Relaxed structures: In5N2P3

In In5N2P3, one In atom in 15 (site 4 of 5) was replaced by Ru or Pb. All runs used one cell of 30 atoms, in which the atoms and the lattice relaxed.

In5N2P3 (Cm), relaxed in r2SCAN:
{"group": "Cm", "cell": {"a": 6.778, "b": 3.913, "c": 16.335, "beta": 97.95}, "sites": [["In", "2a", 0.0929, 0.5, 0.7787], ["In", "2a", 0.203, 0, 0.6091], ["In", "2a", 0.2963, 0.5, 0.3888], ["In", "2a", 0.4065, 0, 0.2194], ["In", "2a", 0.4995, 0.5, 0.9986], ["N", "2a", 0.0483, 0.5, 0.6449], ["N", "2a", 0.2516, 0.5, 0.2546], ["P", "2a", 0.1506, 0, 0.4518], ["P", "2a", 0.3539, 0, 0.0616], ["P", "2a", 0.4474, 0.5, 0.8425]]}

In5N2P3 (Cm), relaxed in PBEsol:
{"group": "Cm", "cell": {"a": 6.741, "b": 3.893, "c": 16.302, "beta": 97.91}, "sites": [["In", "2a", 0.0928, 0.5, 0.7784], ["In", "2a", 0.2031, 0, 0.6093], ["In", "2a", 0.2961, 0.5, 0.3884], ["In", "2a", 0.4066, 0, 0.2197], ["In", "2a", 0.4995, 0.5, 0.9984], ["N", "2a", 0.0482, 0.5, 0.6446], ["N", "2a", 0.2515, 0.5, 0.2543], ["P", "2a", 0.1507, 0, 0.4521], ["P", "2a", 0.354, 0, 0.0619], ["P", "2a", 0.4476, 0.5, 0.8428]]}

Ru substituting for In (site 4 of 5) in In5N2P3 (Cm), 1 in 15, relaxed in r2SCAN:
30
Lattice="5.8515 -3.3783 -0.0004 -5.8514 -3.3782 0.0002 1.9513 -1.1266 -15.9791" pbc="T T T"
In 3.902 -4.494 -15.968
In 1.942 -1.132 -15.968
P -1.944 -5.617 -14.945
P 1.954 -5.633 -14.946
P -0.009 -2.264 -14.945
In 1.837 -5.565 -12.413
In 3.904 -2.383 -12.413
In 0.115 -2.189 -12.413
N -1.95 -3.379 -11.856
N 1.953 -3.379 -11.829
N 5.853 -3.381 -11.83
Ru -1.949 -3.379 -10.013
In 1.953 -3.379 -9.647
In 5.853 -3.38 -9.647
P 3.903 -4.789 -8.872
P -3.654 -4.364 -8.871
P -0.243 -4.364 -8.874
In -3.883 -4.493 -6.267
In -0.019 -4.493 -6.269
In 3.9 -4.525 -6.267
N 1.932 -5.62 -5.727
N 3.9 -2.272 -5.728
N 0.017 -2.242 -5.728
In 1.937 -5.623 -3.553
In 3.901 -2.266 -3.555
In 0.012 -2.245 -3.555
P -1.951 -3.378 -2.54
P 1.95 -3.378 -2.503
P 5.851 -3.379 -2.504
In -1.942 -3.383 -0.018

Ru substituting for In (site 4 of 5) in In5N2P3 (Cm), 1 in 15, relaxed in PBEsol:
30
Lattice="5.8194 -3.3599 0.0013 -5.8195 -3.36 -0.0006 1.9372 -1.1184 -15.9205" pbc="T T T"
In 3.876 -4.467 -15.905
In 1.928 -1.123 -15.905
P -1.936 -5.583 -14.88
P 1.938 -5.599 -14.881
P -0.013 -2.251 -14.88
In 1.825 -5.534 -12.351
In 3.879 -2.365 -12.35
In 0.107 -2.177 -12.351
N -1.944 -3.357 -11.845
N 1.939 -3.358 -11.776
N 5.817 -3.36 -11.776
Ru -1.943 -3.358 -10.008
In 1.938 -3.358 -9.599
In 5.817 -3.359 -9.598
P 3.877 -4.78 -8.84
P -3.621 -4.328 -8.841
P -0.264 -4.327 -8.841
In -3.862 -4.47 -6.252
In -0.016 -4.471 -6.251
In 3.88 -4.5 -6.251
N 1.923 -5.59 -5.715
N 3.881 -2.261 -5.716
N 0.019 -2.23 -5.717
In 0.014 -2.232 -3.55
In 1.926 -5.592 -3.548
In 3.88 -2.256 -3.55
P -1.939 -3.36 -2.529
P 1.94 -3.36 -2.487
P 5.819 -3.36 -2.486
In -1.932 -3.364 -0.019

Pb substituting for In (site 4 of 5) in In5N2P3 (Cm), 1 in 15, relaxed in r2SCAN:
30
Lattice="5.894 -3.4029 0.0012 -5.8943 -3.4033 -0.0006 1.9623 -1.1329 -16.2515" pbc="T T T"
P -1.968 -5.666 -15.277
P 1.966 -5.673 -15.276
P -0.006 -2.269 -15.277
In 1.937 -5.656 -12.729
In 0.024 -2.253 -12.73
In 3.928 -2.297 -12.729
N -1.967 -3.402 -12.134
N 1.963 -3.402 -12.149
N 5.892 -3.402 -12.148
In 1.963 -3.402 -10.001
In 5.893 -3.402 -10.001
Pb -1.966 -3.402 -9.912
P 0.051 -4.567 -8.876
P 3.928 -4.476 -8.876
P 1.91 -1.164 -8.877
In -3.929 -4.536 -6.267
In -0.002 -4.536 -6.267
In 3.928 -4.538 -6.266
N -1.966 -5.669 -5.757
N 1.966 -5.673 -5.755
N -0.003 -2.27 -5.757
In 1.965 -5.672 -3.574
In -0.001 -2.269 -3.575
In 3.929 -2.268 -3.575
P -1.965 -3.403 -2.563
P 1.964 -3.402 -2.564
P 5.893 -3.403 -2.563
In -1.962 -3.405 -0.032
In 1.964 -3.399 -0.033
In 5.891 -3.405 -0.032

Pb substituting for In (site 4 of 5) in In5N2P3 (Cm), 1 in 15, relaxed in PBEsol:
30
Lattice="5.8654 -3.3864 0.0015 -5.8657 -3.387 -0.0008 1.952 -1.127 -16.1978" pbc="T T T"
P -1.959 -5.638 -15.224
P 1.956 -5.645 -15.223
P -0.008 -2.258 -15.224
In 1.931 -5.63 -12.684
In 3.908 -2.282 -12.684
In 0.019 -2.244 -12.685
N -1.958 -3.385 -12.095
N 1.953 -3.385 -12.116
N 5.863 -3.385 -12.116
In 1.953 -3.385 -9.974
In 5.863 -3.385 -9.974
Pb -1.957 -3.386 -9.872
P 0.058 -4.549 -8.841
P 3.908 -4.445 -8.841
P 1.893 -1.162 -8.841
In -3.91 -4.514 -6.245
In -0.002 -4.514 -6.244
In 3.909 -4.516 -6.243
N -1.956 -5.641 -5.742
N 1.956 -5.645 -5.74
N -0.003 -2.259 -5.742
In 1.955 -5.644 -3.563
In -0.001 -2.258 -3.566
In 3.91 -2.257 -3.565
P -1.955 -3.387 -2.551
P 1.954 -3.386 -2.552
P 5.864 -3.386 -2.552
In -1.952 -3.389 -0.034
In 1.955 -3.382 -0.035
In 5.861 -3.388 -0.034
